Relaxed structures: Fe4CoNi3

Biaxial strain was applied to Fe4CoNi3 in the (100) plane. Positive strain is tensile. The atoms and the rest of the lattice relaxed, so that the only stress is the imposed one.

Fe4CoNi3 (P4mm), -1.2% biaxial strain in the (100) plane, spin-polarized, relaxed in PBEsol (VASP):
{"group": "Pmm2", "cell": {"a": 2.407, "b": 2.457, "c": 14.327}, "sites": [["Co", "1d", 0.5, 0.5, 0.8738], ["Fe", "1a", 0, 0, 0.2508], ["Fe", "1a", 0, 0, 0.7485], ["Fe", "1d", 0.5, 0.5, 0.1187], ["Fe", "1d", 0.5, 0.5, 0.3828], ["Ni", "1a", 0, 0, 0.5048], ["Ni", "1a", 0, 0, 0.9938], ["Ni", "1d", 0.5, 0.5, 0.6268]]}

Fe4CoNi3 (P4mm), +1.2% biaxial strain in the (100) plane, spin-polarized, relaxed in PBEsol (VASP):
{"group": "Pmm2", "cell": {"a": 2.42, "b": 2.466, "c": 14.675}, "sites": [["Co", "1d", 0.5, 0.5, 0.1259], ["Fe", "1a", 0, 0, 0.2519], ["Fe", "1a", 0, 0, 0.7491], ["Fe", "1d", 0.5, 0.5, 0.6169], ["Fe", "1d", 0.5, 0.5, 0.8815], ["Ni", "1a", 0, 0, 0.0067], ["Ni", "1a", 0, 0, 0.4949], ["Ni", "1d", 0.5, 0.5, 0.3731]]}

Fe4CoNi3 (P4mm), +2.4% biaxial strain in the (100) plane, spin-polarized, relaxed in PBEsol (VASP):
{"group": "Pmm2", "cell": {"a": 2.405, "b": 2.495, "c": 14.849}, "sites": [["Co", "1d", 0.5, 0.5, 0.1258], ["Fe", "1a", 0, 0, 0.252], ["Fe", "1a", 0, 0, 0.7491], ["Fe", "1d", 0.5, 0.5, 0.6168], ["Fe", "1d", 0.5, 0.5, 0.8816], ["Ni", "1a", 0, 0, 0.0069], ["Ni", "1a", 0, 0, 0.4947], ["Ni", "1d", 0.5, 0.5, 0.3732]]}

Fe4CoNi3 (P4mm), +2.4% biaxial strain in the (100) plane, other dimensions held, spin-polarized, relaxed in PBEsol (VASP):
{"group": "Pmm2", "cell": {"a": 2.437, "b": 2.495, "c": 14.849}, "sites": [["Co", "1d", 0.5, 0.5, 0.1258], ["Fe", "1a", 0, 0, 0.2521], ["Fe", "1a", 0, 0, 0.749], ["Fe", "1d", 0.5, 0.5, 0.6166], ["Fe", "1d", 0.5, 0.5, 0.8817], ["Ni", "1a", 0, 0, 0.0072], ["Ni", "1a", 0, 0, 0.4946], ["Ni", "1d", 0.5, 0.5, 0.3731]]}
